Relaxed structures: Sr2HfO4

Biaxial strain was applied to Sr2HfO4 in the (001) plane. Positive strain is tensile. Indices refer to the conventional cell of the ordered crystal (Pbam). The atoms and the rest of the lattice relaxed, so that the only stress is the imposed one.

Sr2HfO4 (Pbam), relaxed in HSE06 (our DFT code):
{"group": "Pbam", "cell": {"a": 6.034, "b": 10.27, "c": 3.351}, "sites": [["Hf", "2b", 0, 0, 0.5], ["O", "4g", 0.2133, 0.0454, 0], ["O", "4h", 0.1314, 0.8151, 0.5], ["Sr", "4g", 0.0664, 0.3203, 0]]}

Sr2HfO4 (Pbam), relaxed in vdW-DF3-opt1 (Quantum ESPRESSO):
{"group": "Pbam", "cell": {"a": 6.02, "b": 10.18, "c": 3.342}, "sites": [["Hf", "2b", 0, 0, 0.5], ["O", "4g", 0.2136, 0.0463, 0], ["O", "4h", 0.1323, 0.8138, 0.5], ["Sr", "4g", 0.0664, 0.3207, 0]]}

Sr2HfO4 (Pbam), relaxed in r2SCAN+D3(BJ)-ATM (our DFT code):
{"group": "Pbam", "cell": {"a": 6.034, "b": 10.216, "c": 3.346}, "sites": [["Hf", "2b", 0, 0, 0.5], ["O", "4g", 0.2132, 0.0462, 0], ["O", "4h", 0.1317, 0.8146, 0.5], ["Sr", "4g", 0.0664, 0.3206, 0]]}

Sr2HfO4 (Pbam), -3% biaxial strain in the (001) plane, relaxed in HSE06 (our DFT code):
{"group": "Pbam", "cell": {"a": 5.853, "b": 9.962, "c": 3.411}, "sites": [["Hf", "2b", 0, 0, 0.5], ["O", "4g", 0.2141, 0.0463, 0], ["O", "4h", 0.1353, 0.8124, 0.5], ["Sr", "4g", 0.0663, 0.3203, 0]]}

Sr2HfO4 (Pbam), -3% biaxial strain in the (001) plane, relaxed in PBEsol (our DFT code):
{"group": "Pbam", "cell": {"a": 5.828, "b": 9.866, "c": 3.401}, "sites": [["Hf", "2b", 0, 0, 0.5], ["O", "4g", 0.2144, 0.0468, 0], ["O", "4h", 0.1358, 0.8108, 0.5], ["Sr", "4g", 0.0672, 0.3204, 0]]}

Sr2HfO4 (Pbam), -3% biaxial strain in the (001) plane, relaxed in r2SCAN (our DFT code):
{"group": "Pbam", "cell": {"a": 5.866, "b": 9.941, "c": 3.415}, "sites": [["Hf", "2b", 0, 0, 0.5], ["O", "4g", 0.2135, 0.0469, 0], ["O", "4h", 0.1351, 0.8121, 0.5], ["Sr", "4g", 0.0667, 0.3203, 0]]}

Sr2HfO4 (Pbam), -3% biaxial strain in the (001) plane, relaxed in vdW-DF3-opt1 (Quantum ESPRESSO):
{"group": "Pbam", "cell": {"a": 5.839, "b": 9.874, "c": 3.406}, "sites": [["Hf", "2b", 0, 0, 0.5], ["O", "4g", 0.2139, 0.0471, 0], ["O", "4h", 0.136, 0.8108, 0.5], ["Sr", "4g", 0.0667, 0.3205, 0]]}

Sr2HfO4 (Pbam), -3% biaxial strain in the (001) plane, relaxed in r2SCAN+D3(BJ)-ATM (our DFT code):
{"group": "Pbam", "cell": {"a": 5.853, "b": 9.909, "c": 3.409}, "sites": [["Hf", "2b", 0, 0, 0.5], ["O", "4g", 0.2136, 0.047, 0], ["O", "4h", 0.1354, 0.8117, 0.5], ["Sr", "4g", 0.0666, 0.3204, 0]]}

Sr2HfO4 (Pbam), -1.5% biaxial strain in the (001) plane, relaxed in HSE06 (our DFT code):
{"group": "Pbam", "cell": {"a": 5.944, "b": 10.116, "c": 3.379}, "sites": [["Hf", "2b", 0, 0, 0.5], ["O", "4g", 0.2138, 0.0459, 0], ["O", "4h", 0.1334, 0.8138, 0.5], ["Sr", "4g", 0.0661, 0.3204, 0]]}

Sr2HfO4 (Pbam), -1.5% biaxial strain in the (001) plane, relaxed in PBEsol (our DFT code):
{"group": "Pbam", "cell": {"a": 5.918, "b": 10.019, "c": 3.367}, "sites": [["Hf", "2b", 0, 0, 0.5], ["O", "4g", 0.2144, 0.0464, 0], ["O", "4h", 0.1339, 0.8123, 0.5], ["Sr", "4g", 0.0669, 0.3206, 0]]}

Sr2HfO4 (Pbam), -1.5% biaxial strain in the (001) plane, relaxed in r2SCAN (our DFT code):
{"group": "Pbam", "cell": {"a": 5.957, "b": 10.095, "c": 3.381}, "sites": [["Hf", "2b", 0, 0, 0.5], ["O", "4g", 0.2133, 0.0465, 0], ["O", "4h", 0.1333, 0.8136, 0.5], ["Sr", "4g", 0.0664, 0.3205, 0]]}

Sr2HfO4 (Pbam), -1.5% biaxial strain in the (001) plane, relaxed in vdW-DF3-opt1 (Quantum ESPRESSO):
{"group": "Pbam", "cell": {"a": 5.929, "b": 10.027, "c": 3.372}, "sites": [["Hf", "2b", 0, 0, 0.5], ["O", "4g", 0.2139, 0.0467, 0], ["O", "4h", 0.1341, 0.8124, 0.5], ["Sr", "4g", 0.0664, 0.3207, 0]]}

Sr2HfO4 (Pbam), -1.5% biaxial strain in the (001) plane, relaxed in r2SCAN+D3(BJ)-ATM (our DFT code):
{"group": "Pbam", "cell": {"a": 5.943, "b": 10.062, "c": 3.375}, "sites": [["Hf", "2b", 0, 0, 0.5], ["O", "4g", 0.2136, 0.0466, 0], ["O", "4h", 0.1336, 0.8132, 0.5], ["Sr", "4g", 0.0663, 0.3206, 0]]}

Sr2HfO4 (Pbam), +1.5% biaxial strain in the (001) plane, relaxed in HSE06 (our DFT code):
{"group": "Pbam", "cell": {"a": 6.125, "b": 10.424, "c": 3.328}, "sites": [["Hf", "2b", 0, 0, 0.5], ["O", "4g", 0.2124, 0.0448, 0], ["O", "4h", 0.1293, 0.8162, 0.5], ["Sr", "4g", 0.0675, 0.3198, 0]]}

Sr2HfO4 (Pbam), +1.5% biaxial strain in the (001) plane, relaxed in PBEsol (our DFT code):
{"group": "Pbam", "cell": {"a": 6.098, "b": 10.324, "c": 3.313}, "sites": [["Hf", "2b", 0, 0, 0.5], ["O", "4g", 0.2133, 0.0453, 0], ["O", "4h", 0.1298, 0.8148, 0.5], ["Sr", "4g", 0.068, 0.3202, 0]]}

Sr2HfO4 (Pbam), +1.5% biaxial strain in the (001) plane, relaxed in r2SCAN (our DFT code):
{"group": "Pbam", "cell": {"a": 6.138, "b": 10.402, "c": 3.328}, "sites": [["Hf", "2b", 0, 0, 0.5], ["O", "4g", 0.212, 0.0456, 0], ["O", "4h", 0.1295, 0.8161, 0.5], ["Sr", "4g", 0.0673, 0.32, 0]]}

Sr2HfO4 (Pbam), +1.5% biaxial strain in the (001) plane, relaxed in vdW-DF3-opt1 (Quantum ESPRESSO):
{"group": "Pbam", "cell": {"a": 6.11, "b": 10.332, "c": 3.316}, "sites": [["Hf", "2b", 0, 0, 0.5], ["O", "4g", 0.2129, 0.0458, 0], ["O", "4h", 0.1303, 0.815, 0.5], ["Sr", "4g", 0.067, 0.3204, 0]]}

Sr2HfO4 (Pbam), +1.5% biaxial strain in the (001) plane, relaxed in r2SCAN+D3(BJ)-ATM (our DFT code):
{"group": "Pbam", "cell": {"a": 6.124, "b": 10.369, "c": 3.321}, "sites": [["Hf", "2b", 0, 0, 0.5], ["O", "4g", 0.2124, 0.0457, 0], ["O", "4h", 0.1298, 0.8158, 0.5], ["Sr", "4g", 0.067, 0.3203, 0]]}

Sr2HfO4 (Pbam), +3% biaxial strain in the (001) plane, relaxed in HSE06 (our DFT code):
{"group": "Pbam", "cell": {"a": 6.215, "b": 10.578, "c": 3.309}, "sites": [["Hf", "2b", 0, 0, 0.5], ["O", "4g", 0.2111, 0.044, 0], ["O", "4h", 0.1268, 0.8171, 0.5], ["Sr", "4g", 0.0698, 0.319, 0]]}

Sr2HfO4 (Pbam), +3% biaxial strain in the (001) plane, relaxed in PBEsol (our DFT code):
{"group": "Pbam", "cell": {"a": 6.188, "b": 10.476, "c": 3.292}, "sites": [["Hf", "2b", 0, 0, 0.5], ["O", "4g", 0.2121, 0.0446, 0], ["O", "4h", 0.1274, 0.8158, 0.5], ["Sr", "4g", 0.0699, 0.3194, 0]]}

Sr2HfO4 (Pbam), +3% biaxial strain in the (001) plane, relaxed in r2SCAN (our DFT code):
{"group": "Pbam", "cell": {"a": 6.229, "b": 10.556, "c": 3.308}, "sites": [["Hf", "2b", 0, 0, 0.5], ["O", "4g", 0.2108, 0.0449, 0], ["O", "4h", 0.1272, 0.8171, 0.5], ["Sr", "4g", 0.0691, 0.3193, 0]]}

Sr2HfO4 (Pbam), +3% biaxial strain in the (001) plane, relaxed in vdW-DF3-opt1 (Quantum ESPRESSO):
{"group": "Pbam", "cell": {"a": 6.2, "b": 10.485, "c": 3.295}, "sites": [["Hf", "2b", 0, 0, 0.5], ["O", "4g", 0.2118, 0.0452, 0], ["O", "4h", 0.1282, 0.8161, 0.5], ["Sr", "4g", 0.0684, 0.3197, 0]]}

Sr2HfO4 (Pbam), +3% biaxial strain in the (001) plane, relaxed in r2SCAN+D3(BJ)-ATM (our DFT code):
{"group": "Pbam", "cell": {"a": 6.215, "b": 10.522, "c": 3.3}, "sites": [["Hf", "2b", 0, 0, 0.5], ["O", "4g", 0.2113, 0.045, 0], ["O", "4h", 0.1276, 0.8168, 0.5], ["Sr", "4g", 0.0686, 0.3196, 0]]}

Sr2HfO4 (Pbam), +3% biaxial strain in the (001) plane, other dimensions held, relaxed in HSE06 (our DFT code):
{"group": "Pbam", "cell": {"a": 6.215, "b": 10.578, "c": 3.351}, "sites": [["Hf", "2b", 0, 0, 0.5], ["O", "4g", 0.2099, 0.0442, 0], ["O", "4h", 0.1271, 0.8173, 0.5], ["Sr", "4g", 0.0707, 0.3183, 0]]}

Sr2HfO4 (Pbam), +3% biaxial strain in the (001) plane, other dimensions held, relaxed in PBEsol (our DFT code):
{"group": "Pbam", "cell": {"a": 6.188, "b": 10.476, "c": 3.337}, "sites": [["Hf", "2b", 0, 0, 0.5], ["O", "4g", 0.2108, 0.0447, 0], ["O", "4h", 0.1276, 0.8159, 0.5], ["Sr", "4g", 0.0709, 0.3187, 0]]}

Sr2HfO4 (Pbam), +3% biaxial strain in the (001) plane, other dimensions held, relaxed in r2SCAN (our DFT code):
{"group": "Pbam", "cell": {"a": 6.229, "b": 10.556, "c": 3.353}, "sites": [["Hf", "2b", 0, 0, 0.5], ["O", "4g", 0.2095, 0.045, 0], ["O", "4h", 0.1274, 0.8172, 0.5], ["Sr", "4g", 0.0701, 0.3186, 0]]}

Sr2HfO4 (Pbam), +3% biaxial strain in the (001) plane, other dimensions held, relaxed in vdW-DF3-opt1 (Quantum ESPRESSO):
{"group": "Pbam", "cell": {"a": 6.2, "b": 10.485, "c": 3.342}, "sites": [["Hf", "2b", 0, 0, 0.5], ["O", "4g", 0.2104, 0.0453, 0], ["O", "4h", 0.1285, 0.8162, 0.5], ["Sr", "4g", 0.0693, 0.319, 0]]}

Sr2HfO4 (Pbam), +3% biaxial strain in the (001) plane, other dimensions held, relaxed in r2SCAN+D3(BJ)-ATM (our DFT code):
{"group": "Pbam", "cell": {"a": 6.215, "b": 10.522, "c": 3.346}, "sites": [["Hf", "2b", 0, 0, 0.5], ["O", "4g", 0.21, 0.0452, 0], ["O", "4h", 0.1279, 0.817, 0.5], ["Sr", "4g", 0.0695, 0.3189, 0]]}
